Relaxed structures: PtSeTe

In PtSeTe, one Te atom in 9 was replaced by Cl or Sb. All runs used one cell of 27 atoms, in which the atoms and the lattice relaxed.

Cl substituting for Te in PtSeTe (P3m1), 1 in 9, relaxed in PBE+D3(BJ) (VASP):
{"group": "R3m", "cell": {"a": 11.719, "c": 14.725}, "sites": [["Cl", "3a", 0, 0, 0.1941], ["Pt", "9b", 0.2216, 0.4432, 0.4419], ["Pt", "9b", 0.2219, 0.4438, 0.7736], ["Pt", "9b", 0.222, 0.444, 0.1083], ["Se", "9b", 0.109, 0.5545, 0.3578], ["Se", "9b", 0.1106, 0.5553, 0.6893], ["Se", "9b", 0.1107, 0.5554, 0.0229], ["Te", "3a", 0, 0, 0.5385], ["Te", "3a", 0, 0, 0.8695], ["Te", "18c", 0.0001, 0.3318, 0.2028]]}

Sb substituting for Te in PtSeTe (P3m1), 1 in 9, relaxed in PBE+D3(BJ) (VASP):
{"group": "R3m", "cell": {"a": 11.762, "c": 14.694}, "sites": [["Pt", "9b", 0.222, 0.111, 0.7739], ["Pt", "9b", 0.222, 0.444, 0.1082], ["Pt", "9b", 0.2222, 0.1111, 0.1089], ["Sb", "3a", 0, 0, 0.2045], ["Se", "9b", 0.1092, 0.2183, 0.6876], ["Se", "9b", 0.1095, 0.219, 0.025], ["Se", "9b", 0.1097, 0.2194, 0.356], ["Te", "3a", 0, 0, 0.5361], ["Te", "3a", 0, 0, 0.8686], ["Te", "18c", 0.0002, 0.3331, 0.8687]]}
